Relaxed structures: MgHfPtZn

One point defect at a time was put into MgHfPtZn: Hf-on-Mg antisite; Hf-on-Pt antisite; N interstitial. The perfect cell has 32 atoms. Its lattice was held, and the atoms relaxed.

A neutral Hf-on-Mg antisite in MgHfPtZn (F-43m), 32-atom cell, relaxed in r2SCAN:
{"group": "F-43m", "cell": {"a": 12.926}, "sites": [["Hf", "4a", 0, 0, 0], ["Hf", "4c", 0.25, 0.25, 0.25], ["Hf", "4d", 0.25, 0.25, 0.75], ["Hf", "24f", 0, 0, 0.254], ["Mg", "4b", 0, 0, 0.5], ["Mg", "24g", 0.0014, 0.25, 0.25], ["Pt", "16e", 0.1193, 0.1193, 0.1193], ["Pt", "16e", 0.1264, 0.1264, 0.6264], ["Zn", "16e", 0.1263, 0.1263, 0.3737], ["Zn", "16e", 0.1277, 0.1277, 0.8723]]}

A neutral Hf-on-Mg antisite in MgHfPtZn (F-43m), 32-atom cell, relaxed in PBEsol:
{"group": "F-43m", "cell": {"a": 12.866}, "sites": [["Hf", "4a", 0, 0, 0], ["Hf", "4c", 0.25, 0.25, 0.25], ["Hf", "4d", 0.25, 0.25, 0.75], ["Hf", "24f", 0, 0, 0.2539], ["Mg", "4b", 0, 0, 0.5], ["Mg", "24g", 0.0014, 0.25, 0.25], ["Pt", "16e", 0.1194, 0.1194, 0.1194], ["Pt", "16e", 0.1264, 0.1264, 0.6264], ["Zn", "16e", 0.1263, 0.1263, 0.3737], ["Zn", "16e", 0.1276, 0.1276, 0.8724]]}

A neutral Hf-on-Pt antisite in MgHfPtZn (F-43m), 32-atom cell, relaxed in r2SCAN:
{"group": "F-43m", "cell": {"a": 12.926}, "sites": [["Hf", "4d", 0.25, 0.25, 0.75], ["Hf", "16e", 0.1179, 0.1179, 0.8821], ["Hf", "16e", 0.1265, 0.1265, 0.3735], ["Mg", "16e", 0.1209, 0.1209, 0.6209], ["Mg", "16e", 0.1271, 0.1271, 0.1271], ["Pt", "4c", 0.25, 0.25, 0.25], ["Pt", "24f", 0, 0, 0.2533], ["Zn", "4a", 0, 0, 0], ["Zn", "4b", 0, 0, 0.5], ["Zn", "24g", 0.0125, 0.25, 0.75]]}

A neutral Hf-on-Pt antisite in MgHfPtZn (F-43m), 32-atom cell, relaxed in PBEsol:
{"group": "F-43m", "cell": {"a": 12.866}, "sites": [["Hf", "4d", 0.25, 0.25, 0.75], ["Hf", "16e", 0.1196, 0.1196, 0.8804], ["Hf", "16e", 0.126, 0.126, 0.374], ["Mg", "16e", 0.121, 0.121, 0.621], ["Mg", "16e", 0.1267, 0.1267, 0.1267], ["Pt", "4c", 0.25, 0.25, 0.25], ["Pt", "24f", 0, 0, 0.2519], ["Zn", "4a", 0, 0, 0], ["Zn", "4b", 0, 0, 0.5], ["Zn", "24g", 0.0103, 0.25, 0.75]]}

A neutral N interstitial in MgHfPtZn (F-43m), 32-atom cell, relaxed in r2SCAN:
33
Lattice="0 6.4632 6.4632 6.4632 0 6.4632 6.4632 6.4632 0" pbc="T T T"
Mg 3.245 3.234 0.027
Zn 1.619 1.585 1.628
N 3.273 4.823 1.616
Zn 5.247 4.823 1.616
Hf 3.287 3.316 3.123
Mg 3.245 6.412 3.205
Hf 6.491 6.499 3.292
Mg 6.456 9.63 3.272
Zn 4.672 1.591 4.847
Zn 8.082 4.835 4.841
Zn 4.761 8.055 4.847
Pt 8.158 8.055 4.847
Zn 1.619 4.811 4.854
Pt 4.846 4.865 4.853
Hf 6.401 3.163 6.42
Mg 6.456 6.479 6.423
Hf 6.491 9.61 6.402
Hf 3.236 6.423 6.479
Mg 9.697 9.695 6.488
Hf 9.75 6.33 6.572
Pt 4.846 8.049 8.037
Zn 4.93 4.823 8.079
Pt 7.667 4.823 8.079
Zn 8.082 8.061 8.067
Pt 11.31 8.06 8.121
Pt 8.011 11.286 8.079
Hf 6.401 6.482 9.738
Mg 6.475 9.629 9.736
Hf 9.699 9.686 9.679
Mg 9.697 12.877 9.67
Pt 8.121 8.055 11.311
Pt 11.31 11.244 11.305
Mg 6.475 6.48 12.885

A neutral N interstitial in MgHfPtZn (F-43m), 32-atom cell, relaxed in PBEsol:
33
Lattice="0 6.4329 6.4329 6.4329 0 6.4329 6.4329 6.4329 0" pbc="T T T"
Mg 3.228 3.215 0.023
Zn 1.61 1.578 1.619
N 3.254 4.8 1.608
Zn 5.222 4.8 1.608
Hf 3.271 3.297 3.111
Mg 3.228 6.386 3.193
Hf 6.46 6.469 3.277
Mg 6.424 9.582 3.26
Zn 4.651 1.584 4.825
Zn 1.61 4.79 4.831
Pt 4.824 4.84 4.829
Zn 8.043 4.811 4.819
Zn 4.737 8.017 4.825
Pt 8.123 8.017 4.825
Hf 6.373 3.147 6.388
Mg 6.424 6.452 6.39
Hf 6.46 9.564 6.372
Hf 9.704 6.303 6.538
Hf 3.22 6.391 6.45
Mg 9.652 9.652 6.459
Zn 4.909 4.8 8.041
Pt 7.636 4.8 8.041
Pt 4.824 8.013 8.001
Zn 8.043 8.023 8.03
Pt 7.972 11.233 8.041
Pt 11.257 8.021 8.081
Hf 9.653 9.643 9.632
Mg 9.652 12.815 9.623
Hf 6.373 6.454 9.694
Mg 6.444 9.582 9.693
Pt 8.085 8.017 11.258
Pt 11.257 11.193 11.254
Mg 6.444 6.452 12.823
